Relaxed structures: Ta4NbMo3

One point defect at a time was put into Ta4NbMo3: Nb vacancy; O interstitial. The perfect cell has 32 atoms. Its lattice was held, and the atoms relaxed.

A neutral Nb vacancy in Ta4NbMo3 (Pmmm), 32-atom cell, relaxed in r2SCAN:
{"group": "Fmmm", "cell": {"a": 9.16, "b": 12.946, "c": 18.317}, "sites": [["Mo", "8c", 0, 0.25, 0.25], ["Mo", "8i", 0, 0, 0.2506], ["Mo", "16j", 0.25, 0.25, 0.1238], ["Mo", "16n", 0.2496, 0, 0.1254], ["Nb", "4a", 0, 0, 0], ["Nb", "8h", 0, 0.2471, 0], ["Ta", "16k", 0.25, 0.1253, 0.25], ["Ta", "16m", 0, 0.1221, 0.3739], ["Ta", "16m", 0, 0.126, 0.1278], ["Ta", "16o", 0.2422, 0.1224, 0.5]]}

A neutral Nb vacancy in Ta4NbMo3 (Pmmm), 32-atom cell, relaxed in PBEsol:
{"group": "Fmmm", "cell": {"a": 9.091, "b": 12.866, "c": 18.189}, "sites": [["Mo", "8c", 0, 0.25, 0.25], ["Mo", "8i", 0, 0, 0.2506], ["Mo", "16j", 0.25, 0.25, 0.124], ["Mo", "16n", 0.2496, 0, 0.1255], ["Nb", "4a", 0, 0, 0], ["Nb", "8h", 0, 0.2482, 0], ["Ta", "16k", 0.25, 0.1253, 0.25], ["Ta", "16m", 0, 0.1223, 0.3741], ["Ta", "16m", 0, 0.126, 0.1273], ["Ta", "16o", 0.2427, 0.1225, 0.5]]}

A neutral O interstitial in Ta4NbMo3 (Pmmm), 32-atom cell, relaxed in r2SCAN:
33
Lattice="-6.4728 -4.58 0 6.4728 -4.58 0 0 4.58 9.1583" pbc="T T T"
Nb 1.618 -2.29 0.014
Nb -1.548 -6.87 0.116
Nb 1.618 -6.87 0.063
Ta -3.23 -4.591 0.087
Ta -0.006 -4.569 0.087
Ta 3.243 -4.569 0.087
Nb -1.688 -2.29 0.116
Ta -0.006 -0.011 0.087
Ta 0.017 -6.87 2.42
Mo -1.618 -4.58 2.365
Mo 1.618 -4.579 2.364
Ta -3.253 -2.29 2.42
Ta 0.011 -2.29 2.424
Ta 3.225 -2.29 2.424
Mo -1.618 0 2.365
Mo 1.618 -0.001 2.364
Ta -0.005 -4.583 4.634
Mo -1.577 -2.29 4.609
Mo 4.813 -2.29 4.609
Ta -3.231 -0.003 4.634
Ta -0.005 0.003 4.634
Ta 3.242 0.003 4.634
Mo -4.855 -2.29 4.675
Mo 1.618 -2.29 4.652
Ta -2.892 -2.29 6.87
Ta 0.068 -2.29 6.874
Ta 3.168 -2.29 6.874
Mo -4.855 -0.033 6.932
Mo -1.618 0 6.932
Mo 1.618 0.033 6.932
Mo 4.855 0 6.932
Ta -0.344 2.29 6.87
O 1.618 2.29 6.958

A neutral O interstitial in Ta4NbMo3 (Pmmm), 32-atom cell, relaxed in PBEsol:
33
Lattice="-6.4332 -4.5455 0 6.4332 -4.5455 0 0 4.5455 9.0943" pbc="T T T"
Nb 1.608 -2.273 0.016
Nb -1.544 -6.818 0.117
Nb 1.608 -6.818 0.063
Ta -3.21 -4.555 0.085
Ta -0.007 -4.536 0.085
Ta 3.223 -4.536 0.085
Nb -1.673 -2.273 0.117
Ta -0.007 -0.009 0.085
Mo 1.608 -4.543 2.349
Mo 1.608 -0.002 2.349
Ta 0.015 -6.818 2.396
Mo -1.608 -4.546 2.351
Ta -3.232 -2.273 2.396
Ta 0.01 -2.273 2.401
Ta 3.206 -2.273 2.401
Mo -1.608 0 2.351
Ta -0.005 -4.55 4.602
Mo -4.825 -2.273 4.643
Mo -1.565 -2.273 4.574
Mo 1.608 -2.273 4.619
Mo 4.781 -2.273 4.574
Ta -3.212 -0.005 4.602
Ta -0.005 0.005 4.602
Ta 3.221 0.005 4.602
Ta -2.874 -2.273 6.827
Ta 0.067 -2.273 6.831
Ta 3.15 -2.273 6.831
Ta -0.343 2.273 6.827
Mo -4.825 -0.036 6.883
Mo -1.608 0 6.882
Mo 1.608 0.036 6.883
Mo 4.825 0 6.882
O 1.608 2.273 6.91
